Trigonal Nb3W2Mo4 from first principles

The starting structure is a calculated one from the Alexandria database (agm005638595).

How was it computed?
We optimised the atoms and lattice with plane-wave r2SCAN in our DFT code, keeping the symmetry. We then ran the hybrid HISS (our DFT code) on the result. For comparison we relaxed it with PBEsol (our DFT code) and the machine-learned potential PET-MAD-S 1.6.

Computing times, on virtual CPUs of a shared AMD EPYC server
Method | k-points | One run
r2SCAN (our DFT code) | 8×8×4 | 43 s on 1 CPU
r2SCAN (VASP) | 8×8×4 | not given
PBEsol (our DFT code) | 8×8×4 | 24 s on 1 CPU
r2SCAN+SOC (our DFT code) | 8×8×4 | 52 s on 2 CPUs
HSE06 (our DFT code) | 8×8×4 | 63 s on 6 CPUs
HISS (our DFT code) | 8×8×4 | 71 s on 6 CPUs
PET-MAD-S 1.6 | n/a | under 1 s on 1 CPU
One run is the wall time to compute the 9-atom cell from scratch, at fixed geometry with those k-points, plus any analysis of its bands, orbitals and charges, which differs between methods.

HISS tends to make a metal's bands too wide and its moments too large, so a GGA is often nearer to measurement. HISS is a doubly range-separated hybrid on PBE, with exact exchange only at middle range. The density of states is a broadened average over interpolated bands, and can be 20% or more from the value at the Fermi level itself.

Where are the atoms?
data_Nb3W2Mo4
_symmetry_space_group_name_H-M 'P-3m1'
_symmetry_Int_Tables_number 164
_cell_length_a 4.512
_cell_length_b 4.512
_cell_length_c 8.346
_cell_angle_alpha 90
_cell_angle_beta 90
_cell_angle_gamma 120
loop_
_atom_site_label
_atom_site_fract_x
_atom_site_fract_y
_atom_site_fract_z
Nb1 0 0 0
Nb2 0.6667 0.3333 0.4388
Mo1 0 0 0.3334
Mo2 0.6667 0.3333 0.1104
W1 0.3333 0.6667 0.2181

What does the calculation predict?
Property | r2SCAN | PBEsol | PET-MAD-S 1.6 | HISS
Formation energy (eV/atom) | −0.104 | −0.104 | −0.072 | n/a
Volume per atom (Å³) | 16.35 | 16.02 | 16.48 | n/a
Bulk modulus (GPa) | n/a | 259 | 172 | n/a
Density of states at E_F (states/eV per atom) | 0.51 | 0.52 | n/a | 0.43
Shear modulus (GPa) | n/a | 112 | 79 | n/a
Debye temperature from elasticity (K) | n/a | 405 | 343 | n/a
Highest phonon at Γ (cm⁻¹) | n/a | 258 | 211 | n/a

It has no band gap in r2SCAN, and the states at the Fermi level are mainly Mo d and Nb d. It has none in HSE06 or HISS either. With 11×11×5 k-points in place of 8×8×4, r2SCAN gives a density of states at E_F of 0.46 states/eV per atom.

What is known of its stability?
At 0 K, PBEsol finds no imaginary vibration at the zone centre.